Relaxed structures: Sc5Al3N8

Biaxial strain was applied to Sc5Al3N8 in the (001) plane. Positive strain is tensile. Indices refer to the conventional cell of the ordered crystal (Pm). On the cubic axes of the simpler crystal in which Al and Sc aren't told apart, (001) is of the type {111}. The atoms and the rest of the lattice relaxed, so that the only stress is the imposed one.

Sc5Al3N8 (Pm), -0.8% biaxial strain in the (001) plane, relaxed in PBE (VASP):
{"group": "Pm", "cell": {"a": 5.318, "b": 3.065, "c": 10.243, "beta": 99.82}, "sites": [["Al", "1a", 0.4942, 0, 0.4942], ["Al", "1b", 0.0067, 0.5, 0.4997], ["Al", "1b", 0.2516, 0.5, 0.2546], ["N", "1a", 0.1409, 0, 0.3801], ["N", "1a", 0.3696, 0, 0.1379], ["N", "1a", 0.6231, 0, 0.8726], ["N", "1a", 0.8724, 0, 0.6077], ["N", "1b", 0.1242, 0.5, 0.8722], ["N", "1b", 0.3685, 0.5, 0.6097], ["N", "1b", 0.6147, 0.5, 0.3845], ["N", "1b", 0.884, 0.5, 0.1339], ["Sc", "1a", 0.0005, 0, 0.0032], ["Sc", "1a", 0.2482, 0, 0.7422], ["Sc", "1a", 0.7545, 0, 0.2623], ["Sc", "1b", 0.5003, 0.5, 0.0055], ["Sc", "1b", 0.7464, 0.5, 0.7397]]}

Sc5Al3N8 (Pm), -1.6% biaxial strain in the (001) plane, relaxed in PBE (VASP):
{"group": "Pm", "cell": {"a": 5.275, "b": 3.04, "c": 10.27, "beta": 99.73}, "sites": [["Al", "1a", 0.4949, 0, 0.4945], ["Al", "1b", 0.0057, 0.5, 0.4992], ["Al", "1b", 0.2518, 0.5, 0.2549], ["N", "1a", 0.1409, 0, 0.3801], ["N", "1a", 0.3696, 0, 0.1383], ["N", "1a", 0.623, 0, 0.8726], ["N", "1a", 0.872, 0, 0.6075], ["N", "1b", 0.1242, 0.5, 0.8721], ["N", "1b", 0.3685, 0.5, 0.6094], ["N", "1b", 0.6157, 0.5, 0.3849], ["N", "1b", 0.8841, 0.5, 0.1339], ["Sc", "1a", 0.0004, 0, 0.0031], ["Sc", "1a", 0.248, 0, 0.7419], ["Sc", "1a", 0.7545, 0, 0.2621], ["Sc", "1b", 0.5004, 0.5, 0.0056], ["Sc", "1b", 0.7463, 0.5, 0.7397]]}

Sc5Al3N8 (Pm), -2.4% biaxial strain in the (001) plane, relaxed in PBE (VASP):
{"group": "Pm", "cell": {"a": 5.232, "b": 3.015, "c": 10.297, "beta": 99.63}, "sites": [["Al", "1a", 0.4956, 0, 0.4948], ["Al", "1b", 0.0049, 0.5, 0.4987], ["Al", "1b", 0.2519, 0.5, 0.2553], ["N", "1a", 0.141, 0, 0.3802], ["N", "1a", 0.3696, 0, 0.1387], ["N", "1a", 0.6229, 0, 0.8727], ["N", "1a", 0.8717, 0, 0.6074], ["N", "1b", 0.1241, 0.5, 0.8721], ["N", "1b", 0.3685, 0.5, 0.6091], ["N", "1b", 0.6165, 0.5, 0.3852], ["N", "1b", 0.8842, 0.5, 0.1339], ["Sc", "1a", 0.0003, 0, 0.003], ["Sc", "1a", 0.2477, 0, 0.7417], ["Sc", "1a", 0.7544, 0, 0.262], ["Sc", "1b", 0.5004, 0.5, 0.0058], ["Sc", "1b", 0.7463, 0.5, 0.7397]]}

Sc5Al3N8 (Pm), -2.4% biaxial strain in the (001) plane, other dimensions held, relaxed in PBE (VASP):
{"group": "Pm", "cell": {"a": 5.232, "b": 3.015, "c": 10.208, "beta": 99.68}, "sites": [["Al", "1a", 0.4954, 0, 0.4948], ["Al", "1b", 0.0051, 0.5, 0.4986], ["Al", "1b", 0.2519, 0.5, 0.2553], ["N", "1a", 0.141, 0, 0.3802], ["N", "1a", 0.3696, 0, 0.1387], ["N", "1a", 0.623, 0, 0.8726], ["N", "1a", 0.8717, 0, 0.6072], ["N", "1b", 0.1242, 0.5, 0.8721], ["N", "1b", 0.3685, 0.5, 0.6091], ["N", "1b", 0.616, 0.5, 0.3851], ["N", "1b", 0.8844, 0.5, 0.1341], ["Sc", "1a", 0.0004, 0, 0.003], ["Sc", "1a", 0.2478, 0, 0.7416], ["Sc", "1a", 0.7543, 0, 0.2621], ["Sc", "1b", 0.5004, 0.5, 0.0058], ["Sc", "1b", 0.7464, 0.5, 0.7396]]}
